Computed properties of Cs4KCuO2Te (P4/mmm)

This crystal was modelled from Cs4KCuO2Se (P4/mmm) by replacing Se by Te.

Method
Structure relaxed by r2SCAN in our DFT code. Also run on that structure: the hybrid HSE06 (VASP). Relaxed separately: PBEsol (our DFT code) and the machine-learned potential MACE-MPA-0+D3(BJ).

Computing times, on virtual CPUs of a shared AMD EPYC server
Method | k-points | One run
r2SCAN (our DFT code) | 5×5×3 | 49 s on 1 CPU
PBEsol (our DFT code) | 5×5×3 | 29 s on 1 CPU
MS0 (VASP) | 5×5×3 | not given
r2SCAN+D4 (our DFT code) | 5×5×3 | 30 s on 1 CPU
r2SCANh (VASP) | 3×3×2 | not given
HSE06 (VASP) | 3×3×2 | not given
MACE-MPA-0+D3(BJ) | n/a | under 1 s on 1 CPU
One run is the wall time to compute the 9-atom cell from scratch, at fixed geometry with those k-points, plus any analysis of its bands, orbitals and charges, which differs between methods.

Spin-orbit coupling is left out of the properties listed below, though the crystal holds Te.

Properties
Property | Method and value
Band gap (eV) | r2SCAN gives 1.02, HSE06 gives 2.00, PBEsol gives 0.78
Formation energy (eV/atom) | r2SCAN gives −1.184, PBEsol gives −1.058, MACE-MPA-0+D3(BJ) gives −1.102
Volume per atom (Å³) | r2SCAN gives 36.03, PBEsol gives 34.66, MACE-MPA-0+D3(BJ) gives 35.35
Bulk modulus (GPa) | PBEsol gives 20, MACE-MPA-0+D3(BJ) gives 23
Harmonic-mean electron mass (m_e) | r2SCAN gives 0.487, PBEsol gives 0.418
Shear modulus (GPa) | PBEsol gives 8, MACE-MPA-0+D3(BJ) gives 11
Debye temperature from elasticity (K) | PBEsol gives 137, MACE-MPA-0+D3(BJ) gives 162

In r2SCAN the gap is nearly direct; the valence edge is mainly O p and Cu d.

Stability
At 0 K, r2SCAN finds a vibration that is very soft or unstable.

Structure
The crystal is tetragonal (P4/mmm). Its primitive cell in POSCAR format:
Cs4KCuO2Te
1.0
6.0298 0 0
0 6.0298 0
0 0 8.9179
O K Cu Te Cs
2 1 1 1 4
Direct
0 0 0.2989
0 0 0.7011
0 0 0
0 0 0.5
0.5 0.5 0
0 0.5 0.2722
0 0.5 0.7278
0.5 0 0.2722
0.5 0 0.7278

Cs has 2 O at 3.02 and 2 Te at 3.87 Å.